Relaxed structures: ZrHf3O8

In ZrHf3O8, one Hf atom in 6 (site 1 of 2) was replaced by V, Ge or Nb. All runs used one cell of 24 atoms, in which the atoms and the lattice relaxed.

V substituting for Hf (site 1 of 2) in ZrHf3O8 (P-4m2), 1 in 6, spin-polarized, relaxed in PBE (VASP):
24
Lattice="4.0033 -3.9557 0 4.0033 3.9557 0 -4.0033 0 10.5203" pbc="T T T"
Zr 4.003 0.041 0.037
Zr 4.003 3.915 0.037
O 4.003 -1.978 0.584
O 4.003 1.978 0.593
O 0 -0.111 2.264
O 4.003 0.111 2.264
Hf 4.003 -1.978 2.648
V 4.003 1.978 2.701
O 1.974 -1.978 3.066
O 2.029 1.978 3.066
O 4.003 1.978 4.634
O 4.003 -1.978 4.748
Hf 1.993 -1.978 5.187
Hf 2.011 1.978 5.187
O -2.002 0 5.727
O 2.002 0 5.727
O 1.941 -1.978 7.346
O 2.062 1.978 7.346
Hf -2.002 0 7.879
Hf 2.002 0 7.879
O 4.003 -0.057 8.392
O 0 0.057 8.392
O -2.002 0 10.009
O 2.002 0 10.009

Ge substituting for Hf (site 1 of 2) in ZrHf3O8 (P-4m2), 1 in 6, relaxed in PBE (VASP):
24
Lattice="3.9715 -3.9712 0 3.9715 3.9712 0 -3.9715 0 10.5329" pbc="T T T"
Zr 3.972 0.025 0.062
Zr 3.972 3.947 0.062
O 3.972 -1.986 0.572
O 3.972 1.986 0.698
O 0 -0.07 2.246
O 3.972 0.07 2.246
Hf 3.972 -1.986 2.65
Ge 3.972 1.986 2.656
O 1.919 -1.986 3.057
O 2.053 1.986 3.057
O 3.972 1.986 4.61
O 3.972 -1.986 4.73
Hf 1.964 -1.986 5.204
Hf 2.008 1.986 5.204
O -1.986 0 5.74
O 1.986 0 5.74
O 1.889 -1.986 7.352
O 2.083 1.986 7.352
Hf -1.986 0 7.88
Hf 1.986 0 7.88
O 3.972 -0.097 8.408
O 0 0.097 8.408
O -1.986 0 10.022
O 1.986 0 10.022

Nb substituting for Hf (site 1 of 2) in ZrHf3O8 (P-4m2), 1 in 6, spin-polarized, relaxed in PBE (VASP):
24
Lattice="4.0305 -3.9941 0 4.0305 3.9941 0 -4.0305 0 10.567" pbc="T T T"
Zr 4.031 0.017 0.002
Zr 4.031 3.977 0.002
O 4.031 1.997 0.536
O 4.031 -1.997 0.553
O 0 -0.044 2.203
O 4.031 0.044 2.203
Hf 4.031 -1.997 2.651
Nb 4.031 1.997 2.706
O 2.024 -1.997 3.131
O 2.007 1.997 3.131
O 4.031 -1.997 4.788
O 4.031 1.997 4.761
Hf 2.027 -1.997 5.259
Hf 2.004 1.997 5.259
O -2.015 0 5.769
O 2.015 0 5.769
O 2.009 -1.997 7.4
O 2.021 1.997 7.4
Hf -2.015 0 7.913
Hf 2.015 0 7.913
O 0 0.008 8.407
O 4.031 -0.008 8.407
O -2.015 0 10.036
O 2.015 0 10.036
